Relaxed structures: Si3GeO8

One point defect at a time was put into Si3GeO8: O vacancy (site 2 of 3); Si vacancy (site 1 of 2); Ge-on-Si antisite (site 1 of 2). The perfect cell has 24 atoms. Its lattice was held, and the atoms relaxed.

A neutral O vacancy (site 2 of 3) in Si3GeO8 (Cmmm), 24-atom cell, relaxed in r2SCAN (VASP):
{"group": "Imm2", "cell": {"a": 5.968, "b": 10.909, "c": 6.021}, "sites": [["Ge", "2a", 0, 0, 0.9995], ["Ge", "2b", 0, 0.5, 0.1096], ["O", "2a", 0, 0, 0.3089], ["O", "2a", 0, 0, 0.6833], ["O", "2b", 0, 0.5, 0.6407], ["O", "4d", 0, 0.249, 0.3035], ["O", "4d", 0, 0.249, 0.6932], ["O", "8e", 0.1979, 0.3717, 0.9981], ["O", "8e", 0.199, 0.1316, 0.9917], ["Si", "4d", 0, 0.125, 0.4952], ["Si", "4d", 0, 0.2539, 0.9918], ["Si", "4d", 0, 0.3671, 0.508]]}

A neutral O vacancy (site 2 of 3) in Si3GeO8 (Cmmm), 24-atom cell, relaxed in PBE (VASP):
{"group": "Imm2", "cell": {"a": 6.047, "b": 10.999, "c": 6.099}, "sites": [["Ge", "2a", 0, 0, 0.0002], ["Ge", "2b", 0, 0.5, 0.1129], ["O", "2a", 0, 0, 0.3102], ["O", "2a", 0, 0, 0.6823], ["O", "2b", 0, 0.5, 0.6357], ["O", "4d", 0, 0.249, 0.6928], ["O", "4d", 0, 0.2491, 0.305], ["O", "8e", 0.1977, 0.3712, 0.9979], ["O", "8e", 0.1982, 0.1319, 0.992], ["Si", "4d", 0, 0.125, 0.4955], ["Si", "4d", 0, 0.2543, 0.991], ["Si", "4d", 0, 0.3662, 0.5078]]}

A neutral Ge-on-Si antisite (site 1 of 2) in Si3GeO8 (Cmmm), 24-atom cell, relaxed in r2SCAN (VASP):
24
Lattice="5.9677 0 0 0 -6.0215 0 2.9838 3.0107 -5.4543" pbc="T T T"
O 2.984 -1.118 -5.444
O 2.984 1.118 -5.444
Ge 5.968 -3.011 -4.07
Si 2.984 0 -4.069
O 4.128 -3.011 -4.027
O 7.808 -3.011 -4.027
O 4.79 0 -4.029
O 7.145 0 -4.029
O 5.968 -4.215 -2.655
Si 2.984 -3.011 -2.716
O 5.968 -1.806 -2.655
O 2.984 -1.166 -2.737
Si 5.968 0 -2.714
O 2.984 1.166 -2.737
O 1.796 -3.011 -1.432
O 4.172 -3.011 -1.432
Si 5.968 -3.011 -1.359
O 1.189 0 -1.42
Si 2.984 0 -1.414
O 4.778 0 -1.42
O 2.984 -4.872 -0.074
O 2.984 -1.149 -0.074
Ge 2.984 -3.011 -0.01
Ge 5.968 0 -0.011
